Relaxed structures: LiAlPI

In LiAlPI, one Li atom in 7 was replaced by Mg, Zn or Hg. All runs used one cell of 28 atoms, in which the atoms and the lattice relaxed.

Mg substituting for Li in LiAlPI (R3m), 1 in 7, relaxed in LDA (VASP):
{"group": "R3", "cell": {"a": 11.176, "c": 19.59}, "sites": [["Al", "3a", 0, 0, 0.5296], ["Al", "9b", 0.0478, 0.2427, 0.1984], ["Al", "9b", 0.137, 0.7124, 0.5229], ["I", "3a", 0, 0, 0.1227], ["I", "9b", 0.0483, 0.2377, 0.7819], ["I", "9b", 0.1421, 0.7154, 0.1157], ["Li", "9b", 0.0462, 0.2369, 0.6355], ["Li", "9b", 0.1464, 0.7157, 0.9685], ["Mg", "3a", 0, 0, 0.9659], ["P", "3a", 0, 0, 0.6392], ["P", "9b", 0.0494, 0.2394, 0.308], ["P", "9b", 0.139, 0.7147, 0.6333]]}

Zn substituting for Li in LiAlPI (R3m), 1 in 7, relaxed in LDA (VASP):
{"group": "R3", "cell": {"a": 11.069, "c": 19.629}, "sites": [["Al", "3a", 0, 0, 0.4695], ["Al", "9b", 0.0438, 0.806, 0.1441], ["Al", "9b", 0.1441, 0.429, 0.4672], ["I", "3a", 0, 0, 0.8799], ["I", "9b", 0.0479, 0.8057, 0.5502], ["I", "9b", 0.1423, 0.4278, 0.8854], ["Li", "9b", 0.0554, 0.8135, 0.6965], ["Li", "9b", 0.1424, 0.4261, 0.0314], ["P", "3a", 0, 0, 0.3601], ["P", "9b", 0.0454, 0.8169, 0.0337], ["P", "9b", 0.147, 0.4256, 0.3578], ["Zn", "3a", 0, 0, 0.0418]]}

Hg substituting for Li in LiAlPI (R3m), 1 in 7, relaxed in LDA (VASP):
{"group": "R3", "cell": {"a": 11.164, "c": 19.625}, "sites": [["Al", "3a", 0, 0, 0.4709], ["Al", "9b", 0.0468, 0.8028, 0.1444], ["Al", "9b", 0.141, 0.4267, 0.4674], ["Hg", "3a", 0, 0, 0.0424], ["I", "3a", 0, 0, 0.8766], ["I", "9b", 0.0517, 0.8119, 0.551], ["I", "9b", 0.1445, 0.429, 0.8835], ["Li", "9b", 0.0509, 0.8159, 0.6975], ["Li", "9b", 0.1421, 0.4308, 0.0308], ["P", "3a", 0, 0, 0.3615], ["P", "9b", 0.0485, 0.8026, 0.0336], ["P", "9b", 0.1444, 0.4261, 0.3579]]}
